Relaxed structures: Zr3Au

In Zr3Au, every Au atom was replaced by Sn or Hg. Each began in the structure of Zr3Au, and the atoms and the lattice relaxed within its symmetry.

Zr3Au (Pm-3n), relaxed in SCAN (VASP):
{"group": "Pm-3n", "cell": {"a": 5.479}, "sites": [["Au", "2a", 0, 0, 0], ["Zr", "6c", 0, 0.5, 0.25]]}

Zr3Hg (Pm-3n), relaxed in PBEsol (Quantum ESPRESSO):
{"group": "Pm-3n", "cell": {"a": 5.517}, "sites": [["Hg", "2a", 0, 0, 0], ["Zr", "6c", 0, 0.5, 0.25]]}

Zr3Hg (Pm-3n), relaxed in LDA (GPAW):
{"group": "Pm-3n", "cell": {"a": 5.465}, "sites": [["Hg", "2a", 0, 0, 0], ["Zr", "6c", 0, 0.5, 0.25]]}

Zr3Hg (Pm-3n), relaxed in SCAN (VASP):
{"group": "Pm-3n", "cell": {"a": 5.556}, "sites": [["Hg", "2a", 0, 0, 0], ["Zr", "6c", 0, 0.5, 0.25]]}
